Crystal record: LiPrS2 (R-3m)

This crystal was modelled from KPrS2 (R-3m) by replacing K by Li.

Method
Structure relaxed by PBEsol in the program VASP. Also run on that structure: TM (VASP). Relaxed separately: the machine-learned potential MACE-MPA-0.

Computing times, on virtual CPUs of a shared AMD EPYC server
Method | k-points | One run
PBEsol (VASP) | 11×11×11 | 3.8 min on 6 CPUs
TM (VASP) | 11×11×11 | 22 min on 2 CPUs
HSE06 (VASP) | 6×6×6 | 61 min on 16 CPUs
MACE-MPA-0 | n/a | under 1 s on 1 CPU
One run is the wall time to compute the 4-atom cell from scratch, at fixed geometry with those k-points, plus any analysis of its bands, orbitals and charges, which differs between methods.

In a related crystal, the density of states at E_F still moved on a denser k-mesh. The formation energy's elemental references include the S8 molecule. PBEsol: Without U the 4f levels lie too near the Fermi level. TM: Without U the 4f levels lie too near the Fermi level. The Fermi velocity is from interpolated bands, which at times puts it 10 to 20% too low. TM is Tao and Mo's meta-GGA, which comes from an expansion of the density matrix. The density of states is a broadened average over interpolated bands, and can be 20% or more from the value at the Fermi level itself. The spins were started parallel, and another order may lie lower.

Structure
The crystal is trigonal (R-3m). Its primitive cell in fractional coordinates:
a, b, c = 3.986, 3.986, 6.462 Å; α, β, γ = 90°, 107.97°, 120°
S 0.5044 0.2522 0.7566
S 0.4956 0.7478 0.2434
Li 0 0 0
Pr 0 0.5 0.5

Properties
Property | PBEsol | MACE-MPA-0 | TM
Formation energy (eV/atom) | −1.789 | −1.770 | n/a
Spin moment per atom (μB) | 0.50 | n/a | 0.50
Volume per atom (Å³) | 20.77 | 22.56 | n/a
Bulk modulus (GPa) | n/a | 43 | n/a
Density of states at E_F (states/eV per atom) | 1.61 | n/a | 1.34
Mean Fermi velocity (10⁵ m/s) | 0.6 | n/a | 0.7

It has no band gap in PBEsol, and the states at the Fermi level are mainly Pr f.

Stability
At 0 K, MACE-MPA-0 finds no imaginary vibration in a supercell of 32 atoms.